Fe2Co3PtNi2 (Fmm2)

Fe2Co3PtNi2 was built from FePt2Ni (Pmm2; itself made from RuIr by substitution) by replacing 75% of the Pt by Co in an ordered pattern.

Method
We optimised the atoms and lattice with plane-wave PBEsol in VASP, keeping the symmetry. For comparison we relaxed it with the machine-learned potential PET-OMat-S.

Computing times, on virtual CPUs of a shared server
Method | k-points | One run
PBEsol (VASP) | 8×8×8 | 2.6 min on 6 CPUs
PET-OMat-S | n/a | under 1 s on 1 CPU
One run is the wall time to compute the 8-atom cell from scratch, at fixed geometry with those k-points, plus any analysis of its bands, orbitals and charges, which differs between methods.

The density of states is a broadened average over interpolated bands, and can be 20% or more from the value at the Fermi level itself. The spins were started parallel, and another order may lie lower.

Structure
The crystal is orthorhombic (Fmm2). Its primitive cell in extended XYZ format, in Å:
8
Lattice="-2.5236 4.0726 0 -2.5236 -4.0726 0 2.5236 0 4.3721" pbc="T T T"
Fe -1.262 -1.981 2.176
Fe -1.262 1.981 2.176
Ni -2.524 -2.036 0.015
Ni -2.524 2.036 0.015
Co 0.015 0 1.445
Co -2.539 0 1.445
Co -1.262 0 3.657
Pt 1.262 0 3.646

Stability
At 0 K, PET-OMat-S finds no imaginary vibration in a supercell of 64 atoms. Its PBEsol energy of mixing from FePt2Ni and FeCo2Ni in the Pmm2 structure is −8 meV/atom.

Properties
Property | PBEsol | PET-OMat-S
Formation energy (eV/atom) | −0.026 | −0.035
Spin moment per atom (μB) | 1.44 | n/a
Volume per atom (Å³) | 11.23 | 11.73
Bulk modulus (GPa) | n/a | 121
Density of states within 0.4 eV of E_F (states/eV per atom) | 1.05 | n/a

It has no band gap in PBEsol, and the states at the Fermi level are mainly Co d, Ni d and Fe d. The force field EAM disagrees on the bulk modulus, giving 188 GPa.